Relaxed structures: Ti2AuB2

In Ti2AuB2, every Ti atom was replaced by Zr, Nb or Hf. Each began in the structure of Ti2AuB2, and the atoms and the lattice relaxed within its symmetry.

Ti2AuB2 (Cmmm), relaxed in PBEsol:
{"group": "Cmmm", "cell": {"a": 3.039, "b": 11.294, "c": 3.359}, "sites": [["Au", "2c", 0, 0.5, 0.5], ["B", "4j", 0, 0.2896, 0.5], ["Ti", "4i", 0, 0.1481, 0]]}

Ti2AuB2 (Cmmm), relaxed in r2SCAN+SOC:
{"group": "Cmmm", "cell": {"a": 3.049, "b": 11.329, "c": 3.391}, "sites": [["Au", "2c", 0, 0.5, 0.5], ["B", "4j", 0, 0.2893, 0.5], ["Ti", "4i", 0, 0.148, 0]]}

Zr2AuB2 (Cmmm), relaxed in r2SCAN+SOC:
{"group": "Cmmm", "cell": {"a": 3.147, "b": 13.24, "c": 3.415}, "sites": [["Au", "2c", 0, 0.5, 0.5], ["B", "4j", 0, 0.2769, 0.5], ["Zr", "4i", 0, 0.1433, 0]]}

Nb2AuB2 (Cmmm), unstable to distortion according to a learned potential, relaxed in PBEsol:
{"group": "Cmmm", "cell": {"a": 3.053, "b": 12.507, "c": 3.262}, "sites": [["Au", "2c", 0, 0.5, 0.5], ["B", "4j", 0, 0.2828, 0.5], ["Nb", "4i", 0, 0.1465, 0]]}

Nb2AuB2 (Cmmm), unstable to distortion according to a learned potential, relaxed in r2SCAN+SOC:
{"group": "Cmmm", "cell": {"a": 3.053, "b": 12.694, "c": 3.273}, "sites": [["Au", "2c", 0, 0.5, 0.5], ["B", "4j", 0, 0.2816, 0.5], ["Nb", "4i", 0, 0.1467, 0]]}

Hf2AuB2 (Cmmm), relaxed in PBEsol:
{"group": "Cmmm", "cell": {"a": 3.129, "b": 12.608, "c": 3.41}, "sites": [["Au", "2c", 0, 0.5, 0.5], ["B", "4j", 0, 0.2807, 0.5], ["Hf", "4i", 0, 0.1434, 0]]}

Hf2AuB2 (Cmmm), relaxed in r2SCAN+SOC:
{"group": "Cmmm", "cell": {"a": 3.134, "b": 12.757, "c": 3.417}, "sites": [["Au", "2c", 0, 0.5, 0.5], ["B", "4j", 0, 0.2799, 0.5], ["Hf", "4i", 0, 0.1436, 0]]}

Zr2AuB2 (Cmmm), held on the lattice of Ti2AuB2, relaxed in r2SCAN:
{"group": "Cmmm", "cell": {"a": 3.049, "b": 11.392, "c": 3.383}, "sites": [["Au", "2c", 0, 0.5, 0.5], ["B", "4j", 0, 0.2859, 0.5], ["Zr", "4i", 0, 0.1404, 0]]}

Zr2AuB2 (Cmmm), held on the lattice of Ti2AuB2, relaxed in PBEsol:
{"group": "Cmmm", "cell": {"a": 3.039, "b": 11.295, "c": 3.359}, "sites": [["Au", "2c", 0, 0.5, 0.5], ["B", "4j", 0, 0.2868, 0.5], ["Zr", "4i", 0, 0.1403, 0]]}

Zr2AuB2 (Cmmm), held on the lattice of Ti2AuB2, relaxed in r2SCAN+SOC:
{"group": "Cmmm", "cell": {"a": 3.049, "b": 11.33, "c": 3.391}, "sites": [["Au", "2c", 0, 0.5, 0.5], ["B", "4j", 0, 0.2864, 0.5], ["Zr", "4i", 0, 0.1401, 0]]}
